Computed properties of AsPO5 (Cc)

The starting structure is that of P2O5 (Fdd2), with half of the P replaced by As in one ordered arrangement.

PBE: plane-wave DFT (our DFT code), gave the structure
HSE06@PBE: hybrid DFT (GPAW), at the PBE geometry
MACE-MPA-0: machine-learned potential, relaxed for itself

Computing times, on virtual CPUs of a shared Intel Xeon (Granite Rapids) server
Method | k-points | One run
PBE (our DFT code) | 6×6×6 | 2.9 min on 1 CPU
r2SCAN+D3(BJ)-ATM (our DFT code) | 6×6×6 | 1.7 min on 2 CPUs
HSE06@PBE (GPAW) | 3×3×3 | not given
MACE-MPA-0 | n/a | under 1 s on 1 CPU
One run is the wall time to compute the 14-atom cell from scratch, at fixed geometry with those k-points, plus any analysis of its bands, orbitals and charges, which differs between methods.

The formation energy's elemental references include orthorhombic P.

The crystal is monoclinic (Cc). Its primitive cell in POSCAR format:
AsPO5
1.0
3.0224 0 -4.2694
-2.8234 0 -4.147
-2.9229 8.6703 0.0612
O P As
10 2 2
Direct
0.1707 0.5012 0.6293
0.5877 0.7552 0.8629
0.2248 0.6181 0.1371
0.0414 0.1305 0.3707
0.4868 0.9886 0.2626
0.7243 0.2511 0.7374
0.5133 0.6517 0.4926
0.6624 0.1809 0.0365
0.1259 0.2174 0.9635
0.5207 0.1443 0.5074
0.4446 0.4003 0.5944
0.3502 0.9947 0.4056
0.7539 0.4028 0.8986
0.3554 0.3013 0.1014

As has 4 O at 1.61 to 1.78 Å; P has 4 O at 1.46 to 1.62 Å.

Property | PBE | HSE06@PBE | MACE-MPA-0
Band gap (eV) | 2.85 | 4.72 | n/a
Formation energy (eV/atom) | −1.439 | n/a | −1.639
Volume per atom (Å³) | 15.23 | n/a | 15.26
Bulk modulus (GPa) | n/a | n/a | 31
Highest TO phonon at Γ (cm⁻¹) | 1307 | n/a | 1243

In PBE the gap is nearly direct; the valence edge is mainly O p; the conduction edge is mainly As s and O p. r2SCAN+D3(BJ)-ATM in our DFT code disagrees on the volume per atom, giving 13.60 Å³.

At 0 K, PBE finds no imaginary vibration at the zone centre.